ZrV2H4 (I41/a)

ZrV2H4 was modelled from HfV2H4 (I41/a) by replacing Hf by Zr.

Structure relaxed by PBE in the program GPAW. Also run on that structure: r2SCAN (VASP). Relaxed separately: the machine-learned potential PET-OMat-S.

Computing times, on virtual CPUs of a shared server
Method | k-points | One run
PBE (GPAW) | 9×9×9 | 2.9 min on 4 CPUs
r2SCAN (VASP) | 9×9×9 | not given
PET-OMat-S | n/a | under 1 s on 1 CPU
One run is the wall time to compute the 14-atom cell from scratch, at fixed geometry with those k-points, plus any analysis of its bands, orbitals and charges, which differs between methods.

The density of states is a broadened average over interpolated bands, and can be 20% or more from the value at the Fermi level itself. The k-mesh alone can make changes of about 3% in the density of states, so its trend here is hardly resolved.

The crystal is tetragonal, I41/a (No. 88, origin choice 1), with a = 5.454 Å, c = 7.889 Å. Its sites are H 16f (0.315, 0.181, 0.060); V 8c (0, 1/4, 0.125); Zr 4b (0, 0, 1/2).

At 0 K, PET-OMat-S finds no imaginary vibration at the zone centre.

Formation energy (eV/atom): PBE gives −0.337, PET-OMat-S gives −0.344
Volume per atom (Å³): PBE gives 8.38, PET-OMat-S gives 8.38
Bulk modulus (GPa): PET-OMat-S gives 162
Density of states within 0.4 eV of E_F (states/eV per atom): PBE gives 0.51, r2SCAN gives 0.46

It has no band gap in PBE, and the states at the Fermi level are mainly V d.